Relaxed structures: ThMn2

In ThMn2, the spins of the Mn atoms were started parallel, alternating in sign from one plane of Mn to the next, or absent. The atoms, the lattice and the sizes of the moments relaxed in each state.

ThMn2 (P63/mmc), spins ferromagnetic, relaxed in PBEsol:
{"group": "P6_3/mmc", "cell": {"a": 5.225, "c": 8.241}, "sites": [["Mn", "2a", 0, 0, 0], ["Mn", "6h", 0.1602, 0.3205, 0.75], ["Th", "4f", "1/3", "2/3", 0.0594]]}

ThMn2 (started in P63/mmc), spins alternating (11-20) planes, relaxed in PBEsol:
{"group": "Cmcm", "cell": {"a": 5.252, "b": 8.917, "c": 8.408}, "sites": [["Mn", "4a", 0, 0, 0], ["Mn", "4c", 0, 0.1731, 0.75], ["Mn", "8g", 0.243, 0.0763, 0.25], ["Th", "8f", 0, 0.3318, 0.0615]]}

ThMn2 (P63/mmc), no spin, relaxed in PBEsol:
{"group": "P6_3/mmc", "cell": {"a": 5.213, "c": 8.056}, "sites": [["Mn", "2a", 0, 0, 0], ["Mn", "6h", 0.1629, 0.3259, 0.75], ["Th", "4f", "1/3", "2/3", 0.0604]]}
